Relaxed structures: Sc3Pt2Al

Biaxial strain was applied to Sc3Pt2Al in the (001) plane. Positive strain is tensile. Indices refer to the conventional cell of the ordered crystal (Immm). The atoms and the rest of the lattice relaxed, so that the only stress is the imposed one.

Sc3Pt2Al (Immm), relaxed in vdW-DF3-opt1 (Quantum ESPRESSO):
{"group": "Immm", "cell": {"a": 3.562, "b": 4.323, "c": 14.429}, "sites": [["Al", "2c", 0, 0, 0.5], ["Pt", "4j", 0, 0.5, 0.3626], ["Sc", "2a", 0, 0, 0], ["Sc", "4j", 0, 0.5, 0.1766]]}

Sc3Pt2Al (Immm), relaxed in LDA (VASP):
{"group": "Immm", "cell": {"a": 3.529, "b": 4.288, "c": 14.293}, "sites": [["Al", "2c", 0, 0, 0.5], ["Pt", "4j", 0, 0.5, 0.3628], ["Sc", "2a", 0, 0, 0], ["Sc", "4j", 0, 0.5, 0.1767]]}

Sc3Pt2Al (Immm), relaxed in r2SCAN+SOC (our DFT code):
{"group": "Immm", "cell": {"a": 3.626, "b": 4.33, "c": 14.423}, "sites": [["Al", "2c", 0, 0, 0.5], ["Pt", "4j", 0, 0.5, 0.3643], ["Sc", "2a", 0, 0, 0], ["Sc", "4j", 0, 0.5, 0.177]]}

Sc3Pt2Al (Immm), relaxed in HSE06 (our DFT code):
{"group": "Immm", "cell": {"a": 3.504, "b": 4.464, "c": 14.521}, "sites": [["Al", "2c", 0, 0, 0.5], ["Pt", "4j", 0, 0.5, 0.3625], ["Sc", "2a", 0, 0, 0], ["Sc", "4j", 0, 0.5, 0.1764]]}

Sc3Pt2Al (Immm), -1% biaxial strain in the (001) plane, relaxed in r2SCAN (our DFT code):
{"group": "Immm", "cell": {"a": 3.565, "b": 4.311, "c": 14.615}, "sites": [["Al", "2c", 0, 0, 0.5], ["Pt", "4j", 0, 0.5, 0.3634], ["Sc", "2a", 0, 0, 0], ["Sc", "4j", 0, 0.5, 0.1769]]}

Sc3Pt2Al (Immm), -1% biaxial strain in the (001) plane, relaxed in PBEsol (our DFT code):
{"group": "Immm", "cell": {"a": 3.529, "b": 4.281, "c": 14.526}, "sites": [["Al", "2c", 0, 0, 0.5], ["Pt", "4j", 0, 0.5, 0.3631], ["Sc", "2a", 0, 0, 0], ["Sc", "4j", 0, 0.5, 0.177]]}

Sc3Pt2Al (Immm), -1% biaxial strain in the (001) plane, relaxed in r2SCAN+SOC (our DFT code):
{"group": "Immm", "cell": {"a": 3.59, "b": 4.286, "c": 14.562}, "sites": [["Al", "2c", 0, 0, 0.5], ["Pt", "4j", 0, 0.5, 0.3641], ["Sc", "2a", 0, 0, 0], ["Sc", "4j", 0, 0.5, 0.1771]]}

Sc3Pt2Al (Immm), -1% biaxial strain in the (001) plane, relaxed in HSE06 (our DFT code):
{"group": "Immm", "cell": {"a": 3.468, "b": 4.42, "c": 14.653}, "sites": [["Al", "2c", 0, 0, 0.5], ["Pt", "4j", 0, 0.5, 0.3623], ["Sc", "2a", 0, 0, 0], ["Sc", "4j", 0, 0.5, 0.1765]]}

Sc3Pt2Al (Immm), -2% biaxial strain in the (001) plane, relaxed in r2SCAN (our DFT code):
{"group": "Immm", "cell": {"a": 3.529, "b": 4.267, "c": 14.75}, "sites": [["Al", "2c", 0, 0, 0.5], ["Pt", "4j", 0, 0.5, 0.3633], ["Sc", "2a", 0, 0, 0], ["Sc", "4j", 0, 0.5, 0.1771]]}

Sc3Pt2Al (Immm), -2% biaxial strain in the (001) plane, relaxed in PBEsol (our DFT code):
{"group": "Immm", "cell": {"a": 3.493, "b": 4.238, "c": 14.661}, "sites": [["Al", "2c", 0, 0, 0.5], ["Pt", "4j", 0, 0.5, 0.363], ["Sc", "2a", 0, 0, 0], ["Sc", "4j", 0, 0.5, 0.1772]]}

Sc3Pt2Al (Immm), -2% biaxial strain in the (001) plane, relaxed in r2SCAN+SOC (our DFT code):
{"group": "Immm", "cell": {"a": 3.554, "b": 4.243, "c": 14.7}, "sites": [["Al", "2c", 0, 0, 0.5], ["Pt", "4j", 0, 0.5, 0.3639], ["Sc", "2a", 0, 0, 0], ["Sc", "4j", 0, 0.5, 0.1772]]}

Sc3Pt2Al (Immm), -2% biaxial strain in the (001) plane, relaxed in HSE06 (our DFT code):
{"group": "Immm", "cell": {"a": 3.433, "b": 4.375, "c": 14.786}, "sites": [["Al", "2c", 0, 0, 0.5], ["Pt", "4j", 0, 0.5, 0.3622], ["Sc", "2a", 0, 0, 0], ["Sc", "4j", 0, 0.5, 0.1767]]}

Sc3Pt2Al (Immm), -3% biaxial strain in the (001) plane, relaxed in r2SCAN (our DFT code):
{"group": "Immm", "cell": {"a": 3.493, "b": 4.224, "c": 14.892}, "sites": [["Al", "2c", 0, 0, 0.5], ["Pt", "4j", 0, 0.5, 0.3632], ["Sc", "2a", 0, 0, 0], ["Sc", "4j", 0, 0.5, 0.1772]]}

Sc3Pt2Al (Immm), -3% biaxial strain in the (001) plane, relaxed in PBEsol (our DFT code):
{"group": "Immm", "cell": {"a": 3.458, "b": 4.195, "c": 14.802}, "sites": [["Al", "2c", 0, 0, 0.5], ["Pt", "4j", 0, 0.5, 0.3629], ["Sc", "2a", 0, 0, 0], ["Sc", "4j", 0, 0.5, 0.1774]]}

Sc3Pt2Al (Immm), -3% biaxial strain in the (001) plane, relaxed in vdW-DF3-opt1 (Quantum ESPRESSO):
{"group": "Immm", "cell": {"a": 3.454, "b": 4.194, "c": 14.84}, "sites": [["Al", "2c", 0, 0, 0.5], ["Pt", "4j", 0, 0.5, 0.3623], ["Sc", "2a", 0, 0, 0], ["Sc", "4j", 0, 0.5, 0.1774]]}

Sc3Pt2Al (Immm), -3% biaxial strain in the (001) plane, relaxed in LDA (VASP):
{"group": "Immm", "cell": {"a": 3.422, "b": 4.16, "c": 14.706}, "sites": [["Al", "2c", 0, 0, 0.5], ["Pt", "4j", 0, 0.5, 0.3625], ["Sc", "2a", 0, 0, 0], ["Sc", "4j", 0, 0.5, 0.1775]]}

Sc3Pt2Al (Immm), -3% biaxial strain in the (001) plane, relaxed in r2SCAN+SOC (our DFT code):
{"group": "Immm", "cell": {"a": 3.518, "b": 4.2, "c": 14.843}, "sites": [["Al", "2c", 0, 0, 0.5], ["Pt", "4j", 0, 0.5, 0.3638], ["Sc", "2a", 0, 0, 0], ["Sc", "4j", 0, 0.5, 0.1774]]}

Sc3Pt2Al (Immm), -3% biaxial strain in the (001) plane, relaxed in HSE06 (our DFT code):
{"group": "Immm", "cell": {"a": 3.398, "b": 4.33, "c": 14.929}, "sites": [["Al", "2c", 0, 0, 0.5], ["Pt", "4j", 0, 0.5, 0.3621], ["Sc", "2a", 0, 0, 0], ["Sc", "4j", 0, 0.5, 0.1769]]}

Sc3Pt2Al (Immm), -3% biaxial strain in the (001) plane, other dimensions held, relaxed in r2SCAN (our DFT code):
{"group": "Immm", "cell": {"a": 3.493, "b": 4.224, "c": 14.477}, "sites": [["Al", "2c", 0, 0, 0.5], ["Pt", "4j", 0, 0.5, 0.3627], ["Sc", "2a", 0, 0, 0], ["Sc", "4j", 0, 0.5, 0.1768]]}

Sc3Pt2Al (Immm), -3% biaxial strain in the (001) plane, other dimensions held, relaxed in PBEsol (our DFT code):
{"group": "Immm", "cell": {"a": 3.458, "b": 4.195, "c": 14.39}, "sites": [["Al", "2c", 0, 0, 0.5], ["Pt", "4j", 0, 0.5, 0.3624], ["Sc", "2a", 0, 0, 0], ["Sc", "4j", 0, 0.5, 0.1769]]}

Sc3Pt2Al (Immm), -3% biaxial strain in the (001) plane, other dimensions held, relaxed in r2SCAN+SOC (our DFT code):
{"group": "Immm", "cell": {"a": 3.518, "b": 4.2, "c": 14.421}, "sites": [["Al", "2c", 0, 0, 0.5], ["Pt", "4j", 0, 0.5, 0.3634], ["Sc", "2a", 0, 0, 0], ["Sc", "4j", 0, 0.5, 0.177]]}

Sc3Pt2Al (Immm), -3% biaxial strain in the (001) plane, other dimensions held, relaxed in HSE06 (our DFT code):
{"group": "Immm", "cell": {"a": 3.398, "b": 4.33, "c": 14.522}, "sites": [["Al", "2c", 0, 0, 0.5], ["Pt", "4j", 0, 0.5, 0.3616], ["Sc", "2a", 0, 0, 0], ["Sc", "4j", 0, 0.5, 0.1765]]}
